Relaxed structures: LaAg2Al2

Superlattices of LaAg2Al2 and LaAg2Pb2 were built with (001) interfaces. Each has n planes of Al and then n of Pb, and n was varied. Indices refer to the conventional cell of the ordered crystal (I4/mmm). Each stands free: its atoms and lattice relaxed, so the two kinds of layer share one in-plane lattice. The two pure crystals are given unstrained, in the same structure.

LaAg2AlPb (I4mm), 1 + 1 superlattice, relaxed in PBEsol (VASP):
{"group": "I4mm", "cell": {"a": 4.524, "c": 11.188}, "sites": [["Ag", "4b", 0, 0.5, 0.2376], ["Al", "2a", 0, 0, 0.63], ["La", "2a", 0, 0, 0.0051], ["Pb", "2a", 0, 0, 0.3897]]}

LaAg2AlPb (P4/mmm), 2 + 2 superlattice, relaxed in PBEsol (VASP):
{"group": "P4/mmm", "cell": {"a": 4.488, "c": 11.504}, "sites": [["Ag", "4i", 0, 0.5, 0.2245], ["Al", "2h", 0.5, 0.5, 0.1116], ["La", "1a", 0, 0, 0], ["La", "1d", 0.5, 0.5, 0.5], ["Pb", "2g", 0, 0, 0.3733]]}

LaAg2AlPb (I4mm), 3 + 3 superlattice, relaxed in r2SCAN (VASP):
{"group": "I4mm", "cell": {"a": 4.559, "c": 34.428}, "sites": [["Ag", "4b", 0, 0.5, 0.0707], ["Ag", "4b", 0, 0.5, 0.2555], ["Ag", "4b", 0, 0.5, 0.4194], ["Al", "2a", 0, 0, 0.4577], ["Al", "2a", 0, 0, 0.5324], ["Al", "2a", 0, 0, 0.8839], ["La", "2a", 0, 0, 0.3424], ["La", "2a", 0, 0, 0.664], ["La", "2a", 0, 0, 0.9957], ["Pb", "2a", 0, 0, 0.1211], ["Pb", "2a", 0, 0, 0.2063], ["Pb", "2a", 0, 0, 0.8054]]}

LaAg2AlPb (I4mm), 3 + 3 superlattice, relaxed in PBEsol (VASP):
{"group": "I4mm", "cell": {"a": 4.512, "c": 34.017}, "sites": [["Ag", "4b", 0, 0.5, 0.0713], ["Ag", "4b", 0, 0.5, 0.2552], ["Ag", "4b", 0, 0.5, 0.4193], ["Al", "2a", 0, 0, 0.4577], ["Al", "2a", 0, 0, 0.533], ["Al", "2a", 0, 0, 0.8835], ["La", "2a", 0, 0, 0.3418], ["La", "2a", 0, 0, 0.6644], ["La", "2a", 0, 0, 0.996], ["Pb", "2a", 0, 0, 0.121], ["Pb", "2a", 0, 0, 0.2064], ["Pb", "2a", 0, 0, 0.8047]]}
